Crystal record: Al7InP2As2Sb4 (Cm)

Al7InP2As2Sb4 was derived from In4PAsSb2 (Pm; itself made from InSb by substitution) by replacing 87.5% of the In by Al in an ordered pattern.

The geometry is from PBEsol (VASP, 450 eV cutoff) under symmetry constraints. Values from the machine-learned potential PET-OMat-S+D3(BJ) follow a separate relaxation.

Computing times, on virtual CPUs of a shared server
Method | k-points | One run
PBEsol (VASP) | 4×4×4 | 3.9 min on 2 CPUs
PET-OMat-S+D3(BJ) | n/a | under 1 s on 1 CPU
One run is the wall time to compute the 16-atom cell from scratch, at fixed geometry with those k-points, plus any analysis of its bands, orbitals and charges, which differs between methods.

The formation energy's elemental references include orthorhombic P.

The crystal is monoclinic (Cm). Its primitive cell in fractional coordinates:
a, b, c = 8.031, 8.031, 8.335 Å; α, β, γ = 104.9°, 105.06°, 117.61°
P 0.6398 0.0221 0.162
P 0.1489 0.5132 0.1621
As 0.7393 0.5889 0.8282
As 0.2377 0.1031 0.8408
Al 0.9309 0.4212 0.8522
Al 0.4247 0.9286 0.8533
Al 0.3195 0.333 0.1525
Al 0.4193 0.8905 0.3112
Al 0.9207 0.3918 0.3112
Al 0.357 0.3285 0.6834
Al 0.8549 0.8264 0.6834
In 0.82 0.833 0.153
Sb 0.248 0.1053 0.3354
Sb 0.7301 0.5874 0.3354
Sb 0.6521 0.011 0.6679
Sb 0.1568 0.5157 0.6679

At 0 K, PET-OMat-S+D3(BJ) finds no imaginary vibration at the zone centre. Its PBEsol energy of mixing from In4PAsSb2 and Al4PAsSb2 in the Pm structure is +9 meV/atom.

Band gap (eV): PBEsol gives 0.65
Formation energy (eV/atom): PBEsol gives −0.239, PET-OMat-S+D3(BJ) gives −0.211
Volume per atom (Å³): PBEsol gives 25.80, PET-OMat-S+D3(BJ) gives 25.67
Bulk modulus (GPa): PET-OMat-S+D3(BJ) gives 63

In PBEsol the gap is direct in this ordered cell; the valence edge is mainly Sb p.